Relaxed structures from a DFT study of Mg on Si's site in Si2CN4 (Aea2)

They can include metastable forms and reference structures, such as a clean host or a free molecule. Learned potentials proposed many of the starting structures, and made any amorphous part.

A periodic cell (C12MgN48Si23, charge -2), relaxed in r2SCAN:
84
Lattice="10.9346 0 0 5.4673 -6.963 -7.2743 5.4673 6.963 -7.2743" pbc="T T T"
C 16.378 0.053 -14.356
C 10.713 -0.188 -14.079
N 19.387 -1.183 -11.924
N 13.848 -1.129 -11.919
C 19.133 -0.005 -11.914
C 13.668 0.06 -11.803
N 18.848 1.163 -11.831
N 13.492 1.24 -11.617
Si 7.682 -4.181 -9.76
Si 13.173 -4.101 -9.707
Si 15.94 -2.897 -9.711
Si 10.403 -2.81 -9.719
Si 16.94 2.767 -9.719
Si 11.475 2.862 -9.732
Si 8.704 4.112 -9.682
Si 14.25 4.175 -9.681
N 10.709 -1.153 -9.519
C 16.438 -0.058 -9.486
C 10.921 0.034 -9.512
N 16.54 1.147 -9.481
N 16.331 -1.254 -9.432
N 11.124 1.223 -9.448
N 17.092 -3.955 -9.153
N 11.658 -3.725 -8.96
N 8.908 -3.217 -8.969
N 14.399 -3.179 -8.952
N 12.984 3.235 -8.967
N 10.241 3.795 -8.953
N 7.523 3.091 -8.947
N 15.746 3.732 -8.949
Si 11.494 -4.085 -7.281
Si 8.725 -2.911 -7.267
Si 14.199 -2.727 -7.279
N 13.482 -1.165 -7.279
Si 7.706 2.741 -7.271
Si 13.146 2.861 -7.296
Si 15.953 4.08 -7.273
Si 10.395 4.18 -7.291
Mg 5.843 -4.332 -7.223
C 13.501 0.034 -7.165
N 11.072 -5.716 -7.055
N 8.299 -1.259 -7.054
C 8.251 -0.058 -7.059
N 10.747 5.82 -7.055
N 8.219 1.154 -7.007
N 13.493 1.235 -7.011
N 5.598 5.593 -6.933
N 15.899 -6.004 -6.632
N 8.879 3.801 -6.55
N 14.399 3.787 -6.566
N 7.669 -3.929 -6.492
N 13.01 -3.777 -6.533
N 10.31 -3.087 -6.544
N 15.643 -2.824 -6.473
N 6.169 3 -6.537
N 11.638 3.247 -6.55
Si 13.139 -4.152 -4.863
Si 10.422 -2.777 -4.854
Si 11.49 2.874 -4.871
Si 14.255 4.142 -4.897
Si 8.75 4.205 -4.878
Si 7.693 -4.108 -4.849
Si 4.889 -2.733 -4.832
Si 6.051 2.793 -4.84
N 11.079 1.24 -4.676
N 10.829 -1.156 -4.556
C 10.956 0.042 -4.642
N 5.77 1.178 -4.47
C 5.461 0.016 -4.399
N 5.161 -1.141 -4.244
N 13.042 3.176 -4.181
N 10.264 3.849 -4.152
N 11.622 -3.777 -4.11
N 6.157 -3.71 -4.12
N 3.405 -3.222 -4.065
N 8.91 -3.108 -4.083
N 7.551 3.231 -4.109
N 4.819 3.769 -4.124
N 2.741 1.153 -2.349
C 2.761 -0.046 -2.248
C 8.258 0.031 -2.165
N 8.014 1.209 -2.218
N 2.788 -1.249 -2.102
N 8.493 -1.151 -2.064

A periodic cell (C12MgN48Si23), relaxed in r2SCAN:
84
Lattice="10.9346 0 0 5.4673 -6.963 -7.2743 5.4673 6.963 -7.2743" pbc="T T T"
C 16.419 0.035 -14.297
N 19.211 1.262 -12.022
C 19.16 0.062 -11.904
N 14.007 -1.165 -11.82
C 13.677 -0.001 -11.752
N 19.126 -1.138 -11.746
N 13.346 1.154 -11.626
N 10.23 -3.021 -11.324
N 17.085 3.013 -11.337
Si 7.788 -4.361 -9.734
Si 13.076 -4.139 -9.667
Si 15.878 -3.072 -9.667
Si 16.933 2.595 -9.663
Si 11.467 2.864 -9.675
Si 14.246 4.147 -9.688
Si 10.324 -2.75 -9.621
Si 8.679 4.046 -9.585
N 16.613 0.899 -9.453
C 16.578 -0.315 -9.411
C 10.869 0.051 -9.366
N 11.169 1.218 -9.392
N 16.561 -1.537 -9.325
N 10.559 -1.114 -9.281
N 17.022 -4.431 -9.095
N 11.588 -3.702 -8.911
N 14.371 -3.273 -8.885
N 8.813 -3.25 -8.896
N 7.507 2.983 -8.885
N 12.972 3.283 -8.924
N 15.736 3.649 -8.937
N 10.229 3.762 -8.886
N 16.356 -5.586 -8.459
N 16.367 6.051 -7.572
N 13.592 -1.038 -7.357
Si 15.929 4.301 -7.357
Si 13.209 2.953 -7.255
Si 11.465 -4.086 -7.233
Si 8.684 -2.901 -7.187
Si 14.148 -2.653 -7.246
C 13.644 0.155 -7.175
Si 7.647 2.773 -7.178
Si 10.413 4.164 -7.228
N 11.172 -5.741 -6.987
Mg 5.816 -4.202 -6.987
N 8.268 -1.246 -6.962
N 13.695 1.352 -6.974
N 10.739 5.809 -7.008
C 8.071 -0.057 -6.908
N 7.854 1.136 -6.794
N 12.952 -3.651 -6.482
N 10.26 -3.133 -6.49
N 11.679 3.235 -6.491
N 6.174 3.406 -6.477
N 8.911 3.738 -6.482
N 14.403 4.026 -6.531
N 7.639 -3.956 -6.433
N 15.568 -2.802 -6.382
Si 11.513 2.753 -4.851
Si 7.661 -4.156 -4.786
Si 13.167 -4.099 -4.837
Si 10.435 -2.89 -4.798
Si 5.958 2.962 -4.819
Si 8.757 4.14 -4.811
Si 14.179 4.25 -4.812
Si 4.864 -2.629 -4.736
N 11.215 1.096 -4.691
C 11.045 -0.096 -4.603
N 5.508 1.343 -4.649
N 10.895 -1.286 -4.455
C 5.372 0.156 -4.473
N 5.218 -1.024 -4.241
N 6.117 -3.696 -4.078
N 8.915 -3.213 -4.055
N 13.025 3.148 -4.088
N 7.483 3.252 -4.056
N 10.242 3.639 -4.074
N 3.365 -3.118 -3.988
N 2.907 1.038 -2.34
N 8.552 -1.151 -2.175
C 8.179 -0.002 -2.224
N 7.817 1.15 -2.226
C 2.838 -0.153 -2.142
N 2.758 -1.329 -1.888
C 11.028 0.172 -0.835

A periodic cell (C12MgN48Si23, charge +2), relaxed in r2SCAN:
84
Lattice="10.9346 0 0 5.4673 -6.963 -7.2743 5.4673 6.963 -7.2743" pbc="T T T"
C 16.52 0.002 -14.345
C 21.61 -0.218 -14.214
N 13.716 1.254 -12.369
C 13.745 0.063 -12.158
N 19.029 1.173 -12.087
N 13.793 -1.124 -11.918
C 19.183 -0.015 -11.837
N 19.321 -1.196 -11.697
N 15.725 -3.039 -11.36
Si 11.626 2.8 -9.779
Si 13.129 -4.093 -9.713
Si 15.773 -2.609 -9.72
Si 17.062 2.928 -9.671
Si 8.88 4.17 -9.733
Si 14.334 4.157 -9.684
Si 10.348 -2.829 -9.588
N 11.288 1.148 -9.586
Si 7.615 -4.185 -9.526
C 10.951 -0.012 -9.486
N 16.7 1.283 -9.527
C 16.424 0.125 -9.437
N 10.606 -1.166 -9.341
N 16.144 -1.047 -9.292
N 14.292 -3.046 -8.993
N 10.388 3.77 -8.986
N 11.638 -3.76 -8.907
N 7.651 3.221 -8.938
N 13.087 3.231 -8.936
N 15.822 3.841 -8.884
N 16.973 -3.557 -8.747
N 8.87 -3.317 -8.733
N 5.965 -3.595 -7.437
Si 14.223 -2.661 -7.346
Si 7.752 2.74 -7.268
Si 10.442 4.134 -7.295
Si 11.555 -4.117 -7.245
Si 13.201 2.908 -7.241
Si 16.012 4.114 -7.174
Mg 13.777 -5.823 -7.056
N 8.179 1.104 -7.124
N 10.655 5.841 -7.087
N 15.701 -6.069 -7.043
N 11.569 -5.839 -7.009
Si 8.751 -2.92 -7.01
C 8.238 -0.095 -7.005
C 13.69 0.077 -6.956
N 13.522 1.261 -6.974
N 13.841 -1.126 -6.864
N 15.889 -3.08 -6.752
N 8.292 -1.297 -6.848
N 5.707 5.617 -6.796
N 13.171 -3.81 -6.56
N 10.409 -3.163 -6.458
N 6.205 2.987 -6.498
N 11.704 3.305 -6.47
N 8.948 3.745 -6.522
N 14.424 3.835 -6.448
Si 7.932 -4.036 -5.056
Si 5.16 -2.851 -4.931
Si 8.723 4.211 -4.879
Si 13.284 -4.099 -4.825
Si 10.576 -2.738 -4.797
N 5.476 -1.215 -4.819
Si 6.022 2.766 -4.797
Si 11.469 2.908 -4.798
Si 14.226 4.114 -4.744
N 10.905 -1.102 -4.599
C 5.59 -0.03 -4.628
C 10.95 0.102 -4.621
N 10.978 1.309 -4.592
N 5.709 1.147 -4.385
N 6.392 -3.783 -4.217
N 3.644 -3.217 -4.156
N 11.824 -3.666 -4.065
N 9.091 -3.19 -4.052
N 7.548 3.19 -4.101
N 4.784 3.729 -3.998
N 12.952 3.207 -3.939
N 3.056 -1.138 -2.307
N 8.457 -1.122 -2.286
C 2.632 -0.016 -2.173
C 8.274 0.058 -2.221
N 2.201 1.112 -2.013
N 8.092 1.254 -1.972

A periodic cell (C12MgN48Si23, charge +4), relaxed in r2SCAN:
84
Lattice="10.9346 0 0 5.4673 -6.963 -7.2743 5.4673 6.963 -7.2743" pbc="T T T"
C 16.511 0.009 -14.336
C 10.682 -0.158 -14.205
N 13.7 1.151 -12.476
C 13.723 -0.058 -12.23
N 18.968 1.201 -12.043
N 13.78 -1.214 -11.95
C 19.202 0.026 -11.8
N 19.436 -1.143 -11.649
N 11.707 2.964 -11.378
Si 8.839 4.237 -9.75
Si 13.209 -4.165 -9.729
Si 10.462 -2.94 -9.745
Si 15.834 -2.63 -9.708
Si 16.996 2.96 -9.726
Si 14.24 4.139 -9.688
N 16.649 1.314 -9.568
Si 11.509 2.743 -9.643
Si 7.667 -4.124 -9.528
C 16.417 0.142 -9.493
N 16.176 -1.041 -9.372
N 11.142 1.035 -9.356
C 10.835 -0.089 -9.118
N 11.696 -3.818 -8.966
N 14.348 -3.089 -8.995
N 7.583 3.303 -8.997
N 10.316 3.752 -8.954
N 8.969 -3.204 -8.918
N 10.5 -1.284 -8.876
N 13.04 3.124 -8.938
N 15.746 3.859 -8.937
N 17.077 -3.493 -8.681
Si 9.39 -2.165 -7.635
N 6.082 -3.514 -7.367
Si 11.565 -4.128 -7.282
Si 14.277 -2.689 -7.344
Si 7.704 2.854 -7.335
Si 10.44 4.14 -7.269
N 8.089 1.199 -7.18
Si 13.208 2.871 -7.216
Si 15.975 4.173 -7.225
N 10.685 5.836 -7.079
N 11.533 -5.82 -6.991
Mg 13.788 -5.837 -7.018
C 8.177 0.024 -7.036
N 15.724 -5.997 -6.924
N 8.287 -1.197 -6.871
N 13.93 -1.139 -6.875
C 13.765 0.064 -6.929
N 13.581 1.248 -6.917
N 5.704 5.664 -6.893
N 15.953 -3.081 -6.707
N 13.168 -3.804 -6.58
N 10.383 -3.09 -6.569
N 6.181 3.041 -6.561
N 11.694 3.261 -6.476
N 8.938 3.752 -6.535
N 14.398 3.886 -6.482
Si 5.14 -2.882 -4.885
Si 10.452 -2.736 -4.874
Si 6.055 2.715 -4.887
Si 8.759 4.098 -4.872
Si 13.228 -4.069 -4.839
Si 11.521 2.874 -4.791
Si 14.245 4.168 -4.774
Si 7.812 -4.373 -4.584
N 5.655 -1.314 -4.635
N 10.572 -1.093 -4.606
C 5.646 -0.101 -4.611
C 10.866 0.081 -4.601
N 11.119 1.256 -4.555
N 5.663 1.103 -4.521
N 3.591 -3.177 -4.164
N 11.726 -3.629 -4.136
N 8.963 -3.271 -4.103
N 7.579 3.084 -4.127
N 4.875 3.769 -4.121
N 10.285 3.861 -4.073
N 12.995 3.245 -3.952
N 8.27 -1.193 -2.326
N 3.1 -1.072 -2.297
C 8.218 -0.003 -2.22
C 2.702 0.058 -2.145
N 2.315 1.195 -1.957
N 8.149 1.197 -1.944

A periodic cell (C12MgN48Si23, charge -1, atomic moments summing to 0.7 μB), relaxed in r2SCAN:
84
Lattice="10.9346 0 0 5.4673 -6.963 -7.2743 5.4673 6.963 -7.2743" pbc="T T T"
C 16.37 0.047 -14.359
C 10.822 -0.222 -14.029
N 19.334 -1.183 -11.9
N 13.761 -1.139 -11.933
C 19.113 0.003 -11.927
N 18.871 1.18 -11.892
C 13.655 0.061 -11.844
N 13.543 1.254 -11.691
Si 7.654 -4.185 -9.761
Si 13.145 -4.119 -9.71
Si 15.912 -2.901 -9.706
Si 10.381 -2.8 -9.72
Si 16.942 2.747 -9.74
Si 11.464 2.858 -9.727
Si 8.698 4.117 -9.686
Si 14.237 4.171 -9.691
N 10.672 -1.149 -9.478
C 16.443 -0.081 -9.476
C 10.913 0.032 -9.499
N 16.619 1.113 -9.531
N 11.149 1.214 -9.459
N 16.27 -1.266 -9.362
N 17.058 -3.972 -9.154
N 11.63 -3.73 -8.97
N 8.879 -3.211 -8.977
N 14.37 -3.194 -8.958
N 7.505 3.11 -8.951
N 12.969 3.249 -8.968
N 15.716 3.668 -8.96
N 10.228 3.783 -8.955
Si 11.471 -4.096 -7.294
Si 8.726 -2.869 -7.29
Si 14.172 -2.728 -7.296
N 13.514 -1.152 -7.269
Si 7.695 2.768 -7.277
Si 13.127 2.866 -7.298
Si 15.914 4.032 -7.302
Si 10.386 4.178 -7.295
Mg 5.838 -4.37 -7.235
C 13.527 0.048 -7.168
N 5.564 5.601 -7.163
N 11.053 -5.72 -7.05
C 8.217 -0.039 -7.052
N 10.748 5.814 -7.066
N 8.295 -1.24 -7.049
N 8.16 1.168 -6.997
N 13.521 1.25 -7.025
N 14.377 3.809 -6.567
N 7.631 -3.856 -6.49
N 12.982 -3.762 -6.547
N 10.282 -3.104 -6.55
N 15.616 -2.909 -6.48
N 6.163 3.043 -6.527
N 11.62 3.236 -6.547
N 8.869 3.81 -6.548
N 5.208 -6.06 -6.363
Si 13.13 -4.137 -4.879
Si 10.416 -2.772 -4.861
Si 11.47 2.874 -4.866
Si 8.732 4.201 -4.873
Si 14.228 4.154 -4.89
Si 7.687 -4.092 -4.835
Si 4.884 -2.753 -4.838
Si 6.024 2.803 -4.83
C 10.94 0.047 -4.653
N 11.033 1.248 -4.658
N 10.841 -1.156 -4.595
N 5.684 1.202 -4.465
C 5.436 0.022 -4.444
N 5.188 -1.15 -4.336
N 13.028 3.164 -4.182
N 10.253 3.872 -4.152
N 11.613 -3.776 -4.122
N 6.151 -3.72 -4.118
N 3.397 -3.214 -4.07
N 8.899 -3.094 -4.094
N 7.538 3.208 -4.114
N 4.807 3.81 -4.132
N 2.71 1.162 -2.305
C 2.759 -0.039 -2.236
C 8.252 0.022 -2.158
N 7.969 1.192 -2.182
N 2.816 -1.24 -2.112
N 8.537 -1.149 -2.072

A periodic cell (C12MgN48Si23, charge +1, atomic moments summing to 0.7 μB), relaxed in r2SCAN:
84
Lattice="10.9346 0 0 5.4673 -6.963 -7.2743 5.4673 6.963 -7.2743" pbc="T T T"
C 16.431 0.011 -14.293
N 19.226 1.272 -12.053
N 14.018 -1.146 -11.858
C 19.166 0.072 -11.915
C 13.679 0.013 -11.843
N 13.33 1.172 -11.789
N 19.131 -1.124 -11.739
N 10.222 -3.019 -11.32
N 17.079 2.999 -11.33
Si 7.785 -4.364 -9.738
Si 13.078 -4.138 -9.671
Si 15.885 -3.076 -9.652
Si 16.925 2.584 -9.652
Si 11.464 2.857 -9.658
Si 14.246 4.156 -9.667
Si 10.328 -2.751 -9.624
Si 8.673 4.047 -9.579
C 16.579 -0.322 -9.392
C 10.893 0.039 -9.368
N 16.611 0.891 -9.442
N 11.22 1.198 -9.42
N 16.565 -1.545 -9.295
N 10.566 -1.12 -9.26
N 17.027 -4.433 -9.081
N 11.584 -3.712 -8.909
N 14.369 -3.278 -8.878
N 8.807 -3.239 -8.898
N 7.501 2.985 -8.882
N 12.969 3.288 -8.919
N 15.732 3.643 -8.929
N 10.219 3.743 -8.88
N 16.358 -5.601 -8.473
N 16.372 6.039 -7.585
N 13.626 -1.027 -7.352
Si 15.922 4.3 -7.351
Si 14.144 -2.643 -7.255
Si 11.471 -4.124 -7.242
Si 8.698 -2.838 -7.221
C 13.666 0.167 -7.167
Si 7.632 2.798 -7.176
Si 13.21 2.958 -7.247
Si 10.41 4.143 -7.224
N 11.212 -5.769 -6.979
Mg 5.753 -4.317 -6.959
N 13.708 1.362 -6.965
N 10.725 5.792 -7.004
N 8.318 -1.212 -6.936
C 8.07 -0.03 -6.887
N 7.818 1.149 -6.774
N 12.931 -3.62 -6.476
N 10.219 -3.218 -6.478
N 11.677 3.225 -6.485
N 6.169 3.415 -6.468
N 8.909 3.732 -6.473
N 14.396 4.039 -6.526
N 7.583 -3.831 -6.422
N 15.561 -2.859 -6.371
Si 7.649 -4.114 -4.752
Si 13.162 -4.099 -4.833
Si 10.435 -2.908 -4.782
Si 11.511 2.749 -4.844
Si 5.952 2.972 -4.813
Si 8.764 4.138 -4.805
Si 14.172 4.26 -4.809
Si 4.853 -2.629 -4.723
N 11.214 1.088 -4.68
C 11.046 -0.105 -4.63
N 5.527 1.344 -4.646
N 10.898 -1.302 -4.526
C 5.374 0.159 -4.486
N 5.212 -1.024 -4.271
N 6.111 -3.692 -4.066
N 13.021 3.153 -4.085
N 7.476 3.276 -4.052
N 10.243 3.64 -4.062
N 8.912 -3.208 -4.039
N 3.355 -3.112 -3.986
N 2.925 1.046 -2.318
N 8.562 -1.143 -2.176
C 8.185 0.004 -2.229
N 7.822 1.155 -2.236
C 2.852 -0.148 -2.13
N 2.774 -1.324 -1.878
C 11.032 0.154 -0.852

A periodic cell (C12MgN48Si23, charge +3, atomic moments summing to 0.5 μB), relaxed in r2SCAN:
84
Lattice="10.9346 0 0 5.4673 -6.963 -7.2743 5.4673 6.963 -7.2743" pbc="T T T"
C 16.511 0.016 -14.342
C 21.609 -0.179 -14.214
N 18.97 1.202 -12.058
N 13.692 1.117 -12.041
C 13.692 -0.083 -11.934
C 19.202 0.028 -11.811
N 13.702 -1.279 -11.743
N 19.431 -1.142 -11.657
Si 8.859 4.226 -9.757
Si 13.2 -4.197 -9.737
Si 10.462 -2.924 -9.742
Si 15.81 -2.621 -9.73
Si 11.544 2.752 -9.698
Si 17.011 2.948 -9.729
Si 14.261 4.088 -9.713
N 16.726 1.29 -9.564
Si 7.662 -4.124 -9.532
C 16.426 0.135 -9.486
N 16.133 -1.036 -9.351
N 11.158 1.03 -9.391
C 10.845 -0.088 -9.141
N 11.689 -3.821 -8.972
N 14.338 -3.114 -9.012
N 7.593 3.314 -8.994
N 10.329 3.735 -8.958
N 8.963 -3.199 -8.919
N 10.496 -1.281 -8.886
N 13.044 3.128 -8.931
N 15.758 3.818 -8.924
N 17.049 -3.5 -8.727
Si 9.381 -2.171 -7.627
N 6.033 -3.551 -7.414
Si 14.258 -2.692 -7.369
Si 11.559 -4.118 -7.283
Si 7.72 2.881 -7.329
Si 10.442 4.139 -7.278
N 8.15 1.236 -7.165
Si 13.201 2.876 -7.223
Si 15.977 4.148 -7.227
N 10.716 5.835 -7.113
N 11.509 -5.806 -6.974
Mg 13.778 -5.833 -7.024
C 8.212 0.057 -7.04
C 13.732 0.064 -6.953
N 15.71 -6.021 -6.932
N 8.294 -1.166 -6.887
N 13.873 -1.142 -6.935
N 13.566 1.25 -6.903
N 5.7 5.645 -6.907
N 15.924 -3.086 -6.744
N 13.164 -3.808 -6.588
N 10.402 -3.064 -6.569
N 6.192 3.03 -6.555
N 11.691 3.263 -6.474
N 8.935 3.801 -6.528
N 14.402 3.874 -6.477
Si 7.809 -4.224 -4.919
Si 5.146 -2.899 -4.908
Si 10.447 -2.739 -4.858
Si 6.057 2.707 -4.88
Si 8.739 4.122 -4.851
Si 13.23 -4.061 -4.845
Si 11.518 2.885 -4.79
Si 14.254 4.167 -4.774
N 5.571 -1.286 -4.747
C 5.579 -0.082 -4.652
N 10.689 -1.094 -4.638
C 10.915 0.089 -4.602
N 5.597 1.119 -4.501
N 11.11 1.276 -4.524
N 3.589 -3.171 -4.174
N 6.265 -3.935 -4.121
N 11.734 -3.642 -4.137
N 8.989 -3.244 -4.096
N 7.595 3.02 -4.139
N 4.886 3.786 -4.121
N 10.288 3.875 -4.089
N 13.001 3.246 -3.958
N 8.324 -1.216 -2.297
N 3.133 -1.071 -2.305
C 8.226 -0.032 -2.197
C 2.725 0.056 -2.155
N 2.328 1.191 -1.97
N 8.117 1.17 -1.92

A periodic cell (C24MgN96Si47, charge -2), relaxed in r2SCAN:
168
Lattice="0 -13.9259 0 0 0 -14.5487 10.9346 -6.963 -7.2743" pbc="T T T"
C 10.69 -7.174 -21.362
N 10.392 -19.955 -21.209
N 10.152 -16.792 -21.024
Si 7.654 -18.081 -19.396
Si 10.345 -16.677 -19.386
Si 8.78 -9.778 -19.425
N 8.44 -8.149 -19.164
C 8.185 -6.969 -19.166
N 7.899 -5.802 -19.089
C 10.911 -13.928 -18.936
N 10.623 -15.089 -18.801
N 7.546 -10.73 -18.662
N 10.275 -10.168 -18.657
N 8.857 -17.149 -18.6
Si 7.707 -11.116 -16.994
Si 4.941 -9.821 -16.97
Si 10.429 -9.768 -16.993
Si 5.979 -4.169 -16.972
Si 8.703 -16.771 -16.948
N 8.105 -12.747 -16.762
C 8.189 -13.952 -16.733
N 5.329 -8.19 -16.706
N 10.791 -8.135 -16.749
C 5.458 -6.992 -16.74
N 5.588 -5.793 -16.716
N 8.27 -15.153 -16.642
N 7.49 -17.756 -16.208
N 10.231 -17.1 -16.215
N 6.194 -10.776 -16.24
N 3.441 -10.207 -16.24
N 8.917 -10.141 -16.233
N 4.771 -3.195 -16.219
Si 6.038 -11.111 -14.555
Si 8.764 -9.787 -14.556
Si 7.651 -18.082 -14.534
Si 4.917 -16.753 -14.548
Si 10.389 -16.745 -14.548
Mg 0.358 -11.33 -14.496
Si 3.253 -9.908 -14.539
Si 2.238 -4.253 -14.541
N 5.288 -15.124 -14.289
N 10.745 -15.109 -14.283
C 5.477 -13.933 -14.316
C 10.929 -13.919 -14.322
N 5.678 -12.744 -14.283
N 2.871 -8.251 -14.309
N 8.378 -8.164 -14.293
C 2.794 -7.052 -14.326
C 8.199 -6.972 -14.297
N 2.741 -5.841 -14.283
N 8.021 -5.781 -14.238
N 0.124 -1.392 -14.194
N 6.14 -17.712 -13.792
N 8.87 -17.107 -13.807
N 2.189 -10.925 -13.772
N 7.561 -10.765 -13.808
N 4.847 -10.122 -13.828
N 10.275 -10.134 -13.798
N 0.699 -3.989 -13.808
N 3.408 -3.2 -13.801
Si 8.731 -16.745 -12.127
Si 2.203 -11.108 -12.13
Si 7.7 -11.096 -12.124
Si 4.947 -9.779 -12.148
Si 10.435 -9.785 -12.116
Si 0.564 -4.196 -12.111
Si 5.991 -4.137 -12.115
Si 3.262 -2.789 -12.137
N 2.929 -15.088 -11.89
N 8.335 -15.115 -11.883
C 8.205 -13.918 -11.887
N 5.331 -8.151 -11.863
C 5.465 -6.953 -11.883
C 2.716 -13.902 -11.796
N 8.073 -12.719 -11.836
N 10.842 -8.171 -11.848
N 5.601 -5.755 -11.837
N 0.268 -5.795 -11.7
N 2.514 -12.725 -11.623
N 7.507 -17.705 -11.374
N 10.242 -17.102 -11.415
N 0.678 -10.686 -11.391
N 6.179 -10.737 -11.389
N 3.449 -10.137 -11.369
N 8.912 -10.121 -11.373
N 2.064 -3.759 -11.368
N 4.78 -3.157 -11.379
Si 7.668 -18.071 -9.692
Si 10.444 -16.861 -9.699
Si 4.936 -16.721 -9.705
Si 0.526 -11.068 -9.73
Si 6.025 -11.084 -9.711
Si 3.288 -9.766 -9.711
Si 8.789 -9.782 -9.683
Si 2.222 -4.121 -9.699
N 5.266 -15.085 -9.46
C 0.005 -13.898 -9.493
C 5.471 -13.899 -9.473
C 8.222 -6.972 -9.454
C 2.771 -6.938 -9.457
N 7.938 -5.803 -9.485
N 10.792 -15.207 -9.441
N 0.152 -12.703 -9.442
N 5.673 -12.712 -9.426
N 2.94 -8.131 -9.428
N 8.488 -8.148 -9.382
N 2.605 -5.744 -9.424
N 2.044 -10.707 -8.964
N 7.534 -10.723 -8.961
N 4.805 -10.127 -8.959
N 6.152 -17.675 -8.948
N 8.904 -17.16 -8.944
N 10.277 -10.228 -8.946
N 0.709 -3.762 -8.948
N 3.429 -3.15 -8.941
Si 8.704 -16.683 -7.276
N 7.993 -15.117 -7.288
Si 2.207 -11.072 -7.294
Si 7.696 -11.103 -7.287
Si 10.481 -9.867 -7.261
Si 4.964 -9.76 -7.29
Si 0.55 -4.137 -7.28
Si 5.994 -4.112 -7.27
Si 3.267 -2.794 -7.267
C 8.036 -13.921 -7.163
C 2.731 -13.9 -7.056
N 2.591 -12.704 -7.051
C 5.457 -6.934 -7.058
N 2.869 -15.098 -7.005
N 8.054 -12.721 -6.997
N 5.341 -8.134 -7.023
N 0.177 -5.764 -7.029
N 5.564 -5.734 -7.037
N 3.447 -10.119 -6.556
N 7.497 -17.707 -6.515
N 0.694 -10.726 -6.542
N 6.18 -10.725 -6.537
N 8.923 -10.16 -6.541
N 2.061 -3.78 -6.527
N 4.777 -3.141 -6.514
Si 0.55 -11.095 -4.858
Si 6.034 -11.092 -4.864
Si 3.298 -9.795 -4.873
Si 2.215 -4.154 -4.853
Si 4.926 -16.733 -4.83
N 0.173 -12.739 -4.665
C 0.038 -13.934 -4.641
C 5.478 -13.915 -4.612
N 5.676 -12.727 -4.622
N 2.932 -8.164 -4.599
C 2.772 -6.971 -4.635
N 2.616 -5.775 -4.616
N 5.279 -15.103 -4.546
N 2.1 -10.782 -4.174
N 6.134 -17.706 -4.091
N 4.812 -10.14 -4.113
N 0.698 -3.826 -4.104
N 3.412 -3.18 -4.09
Si 2.203 -11.159 -2.472
Si 0.546 -4.234 -2.429
Si 3.241 -2.855 -2.403
N 2.728 -12.782 -2.328
C 2.773 -13.978 -2.235
C 0.019 -7.056 -2.209
N 0.173 -5.854 -2.206
N 2.836 -15.181 -2.099
N 0.679 -10.932 -1.87
N 2.064 -3.884 -1.675
